Crystal record: Ag4Au2In (Cm)

This crystal was modelled from Ag6Al (C2/m) by replacing Al by In, then replacing 33.3% of the Ag by Au in an ordered pattern.

We optimised the atoms and lattice with plane-wave r2SCAN in our DFT code, keeping the symmetry. For comparison we relaxed it with PBEsol (our DFT code), the machine-learned potential PET-OMAD-S and vdW-DF2 (VASP).

Computing times, on virtual CPUs of a shared AMD EPYC server
Method | k-points | One run
r2SCAN (our DFT code) | 10×10×6 | 3.4 min on 1 CPU
PBEsol (our DFT code) | 10×10×6 | 2 min on 1 CPU
vdW-DF2 (VASP) | 10×10×6 | not given
PET-OMAD-S | n/a | 1 s on 1 CPU
One run is the wall time to compute the 7-atom cell from scratch, at fixed geometry with those k-points, plus any analysis of its bands, orbitals and charges, which differs between methods.

vdW-DF2 is the second nonlocal van der Waals functional, made for molecules. The density of states is a broadened average over interpolated bands, and can be 20% or more from the value at the Fermi level itself.

Property | r2SCAN | PBEsol | PET-OMAD-S | vdW-DF2
Formation energy (eV/atom) | −0.100 | −0.094 | −0.082 | −0.056
Volume per atom (Å³) | 17.93 | 17.34 | 17.28 | 21.16
Bulk modulus (GPa) | n/a | 124 | 116 | n/a
Density of states within 0.4 eV of E_F (states/eV per atom) | 0.26 | 0.28 | n/a | 0.30
Shear modulus (GPa) | n/a | 29 | 31 | n/a
Debye temperature from elasticity (K) | n/a | 195 | 200 | n/a

It has no band gap in r2SCAN.

At 0 K, r2SCAN finds no imaginary vibration at the zone centre. Its r2SCAN energy of mixing from Ag6In and Au6In in the C2/m structure is −54 meV/atom.

The crystal is monoclinic (Cm). Its primitive cell in POSCAR format:
Ag4Au2In
1.0
4.652 -2.0485 -0.0134
4.652 2.0485 -0.0134
-0.8629 0 6.5886
In Ag Au
1 4 2
Direct
0.9971 0.9971 0.0004
0.1474 0.1474 0.4307
0.8564 0.8564 0.5702
0.716 0.716 0.1482
0.5693 0.5693 0.706
0.2809 0.2809 0.855
0.433 0.433 0.2895